Relaxed structures: Sc3InN4

In Sc3InN4, one In atom in 4 was replaced by Zn, Ge or Cd. All runs used one cell of 32 atoms, in which the atoms and the lattice relaxed.

Zn substituting for In in Sc3InN4 (P4/mmm), 1 in 4, spin-polarized, relaxed in PBE:
{"group": "I4/mmm", "cell": {"a": 6.394, "c": 18.38}, "sites": [["In", "2b", 0, 0, 0.5], ["In", "4c", 0, 0.5, 0], ["N", "4e", 0, 0, 0.1305], ["N", "4e", 0, 0, 0.3711], ["N", "8f", 0.25, 0.25, 0.25], ["N", "8g", 0, 0.5, 0.1294], ["N", "8h", 0.2462, 0.2462, 0], ["Sc", "4d", 0, 0.5, 0.25], ["Sc", "4e", 0, 0, 0.2507], ["Sc", "16m", 0.2476, 0.2476, 0.1262], ["Zn", "2a", 0, 0, 0]]}

Ge substituting for In in Sc3InN4 (P4/mmm), 1 in 4, relaxed in PBE:
{"group": "I4/mmm", "cell": {"a": 6.403, "c": 18.277}, "sites": [["Ge", "2a", 0, 0, 0], ["In", "2b", 0, 0, 0.5], ["In", "4c", 0, 0.5, 0], ["N", "4e", 0, 0, 0.1264], ["N", "4e", 0, 0, 0.3734], ["N", "8f", 0.25, 0.25, 0.25], ["N", "8g", 0, 0.5, 0.1289], ["N", "8h", 0.2328, 0.2328, 0], ["Sc", "4d", 0, 0.5, 0.25], ["Sc", "4e", 0, 0, 0.2501], ["Sc", "16m", 0.2484, 0.2484, 0.1273]]}

Cd substituting for In in Sc3InN4 (P4/mmm), 1 in 4, relaxed in PBE:
{"group": "I4/mmm", "cell": {"a": 6.423, "c": 18.511}, "sites": [["Cd", "2a", 0, 0, 0], ["In", "2b", 0, 0, 0.5], ["In", "4c", 0, 0.5, 0], ["N", "4e", 0, 0, 0.1328], ["N", "4e", 0, 0, 0.3693], ["N", "8f", 0.25, 0.25, 0.25], ["N", "8g", 0, 0.5, 0.1298], ["N", "8h", 0.2447, 0.2447, 0.5], ["Sc", "4d", 0, 0.5, 0.25], ["Sc", "4e", 0, 0, 0.2505], ["Sc", "16m", 0.249, 0.249, 0.1278]]}
